Relaxed structures: TiVGe2Si2

Shear strain was applied to TiVGe2Si2 between [010] and [100]. The strain is the decrease of the right angle between them, in hundredths of a radian. Indices refer to the conventional cell of the ordered crystal (C2). Only the atoms relaxed in the strained cells.

TiVGe2Si2 (C2), relaxed in r2SCAN (VASP):
{"group": "C2", "cell": {"a": 4.783, "b": 8.318, "c": 4.891, "beta": 119.1}, "sites": [["Ge", "2a", 0, 0.1668, 0], ["Ge", "2b", 0, 0.585, 0.5], ["Si", "2a", 0, 0.8404, 0], ["Si", "2b", 0, 0.9085, 0.5], ["Ti", "2b", 0, 0.2523, 0.5], ["V", "2a", 0, 0.4969, 0]]}

TiVGe2Si2 (C2), +1.2% shear strain between [010] and [100], relaxed in r2SCAN (VASP):
6
Lattice="4.1443 -2.3668 0.0005 -4.1732 -2.4164 0.0005 0.0145 2.4035 -4.2749" pbc="T T T"
V -0.025 0.011 -4.267
Ge -3.459 -1.208 -2.138
Si -0.768 -1.196 -2.137
Ti 2.091 -1.176 -2.142
Ge -2.786 -2.407 0
Si 2.817 -2.377 -0.001

TiVGe2Si2 (C2), +1.2% shear strain between [010] and [100], relaxed in PBEsol (GPAW):
6
Lattice="4.1125 -2.3622 0 -4.1411 -2.4118 0 0.0144 2.398 -4.2716" pbc="T T T"
V -0.017 0.01 -4.265
Ge -3.445 -1.207 -2.137
Si -0.748 -1.193 -2.136
Ti 2.068 -1.175 -2.14
Ge -2.751 -2.402 0
Si 2.779 -2.373 -0.001

TiVGe2Si2 (C2), +2.4% shear strain between [010] and [100], relaxed in r2SCAN (VASP):
6
Lattice="4.1299 -2.3419 0.0005 -4.1876 -2.4412 0.0005 0.029 2.4035 -4.2749" pbc="T T T"
V -0.025 0.01 -4.26
Ge -3.466 -1.225 -2.138
Si -0.776 -1.202 -2.137
Ti 2.084 -1.163 -2.148
Ge -2.8 -2.422 0
Si 2.803 -2.362 -0.002

TiVGe2Si2 (C2), +2.4% shear strain between [010] and [100], relaxed in PBEsol (GPAW):
6
Lattice="4.0981 -2.3375 0 -4.1554 -2.4365 0 0.0288 2.398 -4.2716" pbc="T T T"
Ge -2.736 -0.018 -4.271
V -0.017 0.009 -4.259
Ge -3.452 -1.226 -2.138
Si -0.755 -1.198 -2.137
Ti 2.061 -1.162 -2.145
Si 2.765 -2.36 -0.001

TiVGe2Si2 (C2), +3.6% shear strain between [010] and [100], relaxed in r2SCAN (VASP):
6
Lattice="4.1155 -2.3171 0.0005 -4.2021 -2.466 0.0005 0.0435 2.4035 -4.2749" pbc="T T T"
V -0.025 0.008 -4.252
Ti 2.076 -1.149 -2.154
Ge -3.473 -1.243 -2.139
Si -0.784 -1.208 -2.136
Ge -2.814 -2.438 0
Si 2.789 -2.348 -0.003

TiVGe2Si2 (C2), +3.6% shear strain between [010] and [100], relaxed in PBEsol (GPAW):
6
Lattice="4.0838 -2.3127 0 -4.1698 -2.4613 0 0.0432 2.398 -4.2716" pbc="T T T"
Ge -2.736 -0.033 -4.271
V -0.017 0.009 -4.253
Ge -3.459 -1.244 -2.139
Si -0.763 -1.203 -2.137
Ti 2.054 -1.148 -2.149
Si 2.751 -2.346 -0.002
